Crystal record: Ag4C2S5O (P1)

This crystal was modelled from Ag2CO3 (P21/m) by replacing 83.3% of the O by S in an ordered pattern.

How was it computed?
Our DFT code relaxed the cell in r2SCAN, with our DFT code's soft PAW datasets, plane waves to 500 eV, Gaussian smearing of 0.02 eV. That geometry also served for the hybrid HSE06 (VASP). A copy was also relaxed with PBEsol (our DFT code).

Computing times, on virtual CPUs of a shared AMD EPYC server
Method | k-points | One run
r2SCAN (our DFT code) | 8×3×5 | 4.3 min on 1 CPU
PBEsol (our DFT code) | 8×3×5 | 2.3 min on 1 CPU
r2SCAN+D4 (our DFT code) | 8×3×5 | 2.5 min on 1 CPU
HSEsol (our DFT code) | 6×2×4 | 2.7 min on 2 CPUs
HSE06 (VASP) | 6×2×4 | not given
One run is the wall time to compute the 12-atom cell from scratch, at fixed geometry with those k-points, plus any analysis of its bands, orbitals and charges, which differs between methods. Semilocal runs correct the energies, forces and stresses of HSEsol (our DFT code) and HSE06 (VASP) for a coarse k-mesh, and a single run's time leaves them out.

The cell's proportions changed by 22% as it relaxed. The formation energy's elemental references include diamond-cubic C and the S8 molecule. The HSE06 k-mesh is coarse, which can put its gap about 0.05 eV off.

Where are the atoms?
The crystal is triclinic, P1 (No. 1), with a = 4.072 Å, b = 5.626 Å, c = 10.800 Å, α = 92.2°, β = 93.0°, γ = 100.9°. Its sites are C (0.154, 0.301, 0.2682), (0.861, 0.705, 0.7407); S (0.845, 0.035, 0.2473), (0.128, 0.980, 0.7497), (0.724, 0.557, 0.8673), (0.295, 0.446, 0.1342), (0.741, 0.555, 0.5976); O (0.255, 0.393, 0.3719); Ag (0.826, 0.817, 0.4298), (0.150, 0.251, 0.5759), (0.113, 0.201, 0.9449), (0.908, 0.760, 0.0726).

What does the calculation predict?
Property | r2SCAN | HSE06 | PBEsol
Band gap (eV) | 0.77 | 1.47 | 0.44
Formation energy (eV/atom) | −0.095 | n/a | −0.020
Volume per atom (Å³) | 20.19 | n/a | 19.45
Bulk modulus (GPa) | n/a | n/a | 27

In r2SCAN the gap is indirect; the valence edge is mainly S p and Ag d; the conduction edge is mainly C p and S p. The machine-learned potential SevenNet-0 has no result, as it relaxes the crystal to another structure.

What is known of its stability?
At 0 K, r2SCAN finds no imaginary vibration at the zone centre, though PBEsol finds a vibration that is very soft or unstable.